Relaxed structures: Co2Ni2Cu

In Co2Ni2Cu, a fraction x of the Co atoms was replaced by Ru. Every composition used one cell of 15 atoms with 6 of these sites, and the atoms and the lattice relaxed.

Co2Ni2Cu (P-3m1), spin-polarized, relaxed in HSE06 (doubtful):
{"group": "P-3m1", "cell": {"a": 2.604, "c": 10.177}, "sites": [["Co", "2d", "1/3", "2/3", 0.597], ["Cu", "1a", 0, 0, 0], ["Ni", "2d", "1/3", "2/3", 0.2045]]}

Co5RuNi6Cu3 (P31m), spin-polarized, relaxed in HSE06 (doubtful):
{"group": "P31m", "cell": {"a": 4.472, "c": 10.406}, "sites": [["Co", "2b", "1/3", "2/3", 0.4019], ["Co", "3c", 0, 0.3358, 0.604], ["Cu", "3c", 0, 0.6642, 0.9985], ["Ni", "1a", 0, 0, 0.7959], ["Ni", "2b", "1/3", "2/3", 0.7987], ["Ni", "3c", 0, 0.3385, 0.1975], ["Ru", "1a", 0, 0, 0.4028]]}

Co2Ru4Ni6Cu3 (C2/m), spin-polarized, relaxed in HSE06 (doubtful):
{"group": "C2/m", "cell": {"a": 4.531, "b": 7.713, "c": 10.543, "beta": 91.19}, "sites": [["Co", "4i", 0.1647, 0, 0.3897], ["Cu", "2b", 0, 0.5, 0], ["Cu", "4g", 0, 0.1676, 0], ["Ni", "4i", 0.1599, 0, 0.8021], ["Ni", "8j", 0.1683, 0.336, 0.8007], ["Ru", "8j", 0.1693, 0.3367, 0.4033]]}

CoRu5Ni6Cu3 (P31m), spin-polarized, relaxed in HSE06 (doubtful):
{"group": "P31m", "cell": {"a": 4.518, "c": 10.641}, "sites": [["Co", "1a", 0, 0, 0.6077], ["Cu", "3c", 0, 0.3313, 0], ["Ni", "1a", 0, 0, 0.1977], ["Ni", "2b", "1/3", "2/3", 0.1955], ["Ni", "3c", 0, 0.6745, 0.8029], ["Ru", "2b", "1/3", "2/3", 0.5954], ["Ru", "3c", 0, 0.6699, 0.4013]]}

Ru2Ni2Cu (P-3m1), relaxed in PBEsol:
{"group": "P-3m1", "cell": {"a": 2.619, "c": 10.107}, "sites": [["Cu", "1a", 0, 0, 0], ["Ni", "2d", "1/3", "2/3", 0.1961], ["Ru", "2d", "1/3", "2/3", 0.6029]]}

Ru2Ni2Cu (P-3m1), relaxed in HSE06:
{"group": "P-3m1", "cell": {"a": 2.639, "c": 10.069}, "sites": [["Cu", "1a", 0, 0, 0], ["Ni", "2d", "1/3", "2/3", 0.2001], ["Ru", "2d", "1/3", "2/3", 0.6016]]}
